Relaxed structures: CeBr3

In CeBr3, every Ce atom was replaced by Sc, Y or Lu. Each began in the structure of CeBr3, and the atoms and the lattice relaxed within its symmetry.

CeBr3 (P63/m), spin-polarized, relaxed in PBEsol (VASP):
{"group": "P6_3/m", "cell": {"a": 7.965, "c": 4.288}, "sites": [["Br", "6h", 0.0871, 0.7006, 0.75], ["Ce", "2c", "1/3", "2/3", 0.25]]}

CeBr3 (P63/m), spin-polarized, relaxed in r2SCAN (VASP):
{"group": "P6_3/m", "cell": {"a": 8.037, "c": 4.426}, "sites": [["Br", "6h", 0.0862, 0.6992, 0.75], ["Ce", "2c", "1/3", "2/3", 0.25]]}

CeBr3 (P63/m), spin-polarized, relaxed in MS0 (VASP):
{"group": "P6_3/m", "cell": {"a": 8.066, "c": 4.436}, "sites": [["Br", "6h", 0.087, 0.6983, 0.75], ["Ce", "2c", "1/3", "2/3", 0.25]]}

ScBr3 (P63/m), unstable to distortion according to a learned potential, relaxed in PBEsol (VASP):
{"group": "P6_3/m", "cell": {"a": 9.306, "c": 3.489}, "sites": [["Br", "6h", 0.1485, 0.7182, 0.75], ["Sc", "2c", "1/3", "2/3", 0.25]]}

ScBr3 (P63/m), unstable to distortion according to a learned potential, relaxed in r2SCAN (VASP):
{"group": "P6_3/m", "cell": {"a": 9.553, "c": 3.532}, "sites": [["Br", "6h", 0.153, 0.7184, 0.75], ["Sc", "2c", "1/3", "2/3", 0.25]]}

ScBr3 (P63/m), unstable to distortion according to a learned potential, relaxed in MS0 (VASP):
{"group": "P6_3/m", "cell": {"a": 9.739, "c": 3.545}, "sites": [["Br", "6h", 0.1583, 0.7204, 0.75], ["Sc", "2c", "1/3", "2/3", 0.25]]}

YBr3 (P63/m), relaxed in PBEsol (VASP):
{"group": "P6_3/m", "cell": {"a": 8.303, "c": 3.898}, "sites": [["Br", "6h", 0.1053, 0.706, 0.75], ["Y", "2c", "1/3", "2/3", 0.25]]}

YBr3 (P63/m), relaxed in r2SCAN (VASP) (doubtful: it relaxed to a cell whose proportions differ from the given one's by over 8%):
{"group": "P6_3/m", "cell": {"a": 9.102, "c": 3.811}, "sites": [["Br", "6h", 0.1283, 0.7118, 0.75], ["Y", "2c", "1/3", "2/3", 0.25]]}

LuBr3 (P63/m), unstable to distortion according to a learned potential, relaxed in PBEsol (VASP):
{"group": "P6_3/m", "cell": {"a": 8.982, "c": 3.663}, "sites": [["Br", "6h", 0.1303, 0.7133, 0.75], ["Lu", "2c", "1/3", "2/3", 0.25]]}

LuBr3 (P63/m), unstable to distortion according to a learned potential, relaxed in r2SCAN (VASP):
{"group": "P6_3/m", "cell": {"a": 9.339, "c": 3.689}, "sites": [["Br", "6h", 0.139, 0.7148, 0.75], ["Lu", "2c", "1/3", "2/3", 0.25]]}

LuBr3 (P63/m), unstable to distortion according to a learned potential, relaxed in MS0 (VASP):
{"group": "P6_3/m", "cell": {"a": 9.59, "c": 3.666}, "sites": [["Br", "6h", 0.1465, 0.7164, 0.75], ["Lu", "2c", "1/3", "2/3", 0.25]]}

YBr3 (P63/m), held on the lattice of CeBr3, relaxed in PBEsol (VASP):
{"group": "P6_3/m", "cell": {"a": 7.965, "c": 4.288}, "sites": [["Br", "6h", 0.0937, 0.6963, 0.75], ["Y", "2c", "1/3", "2/3", 0.25]]}

YBr3 (P63/m), held on the lattice of CeBr3, relaxed in r2SCAN (VASP):
{"group": "P6_3/m", "cell": {"a": 8.037, "c": 4.427}, "sites": [["Br", "6h", 0.0936, 0.6947, 0.75], ["Y", "2c", "1/3", "2/3", 0.25]]}

YBr3 (P63/m), held on the lattice of CeBr3, relaxed in MS0 (VASP):
{"group": "P6_3/m", "cell": {"a": 8.068, "c": 4.434}, "sites": [["Br", "6h", 0.0945, 0.6944, 0.75], ["Y", "2c", "1/3", "2/3", 0.25]]}
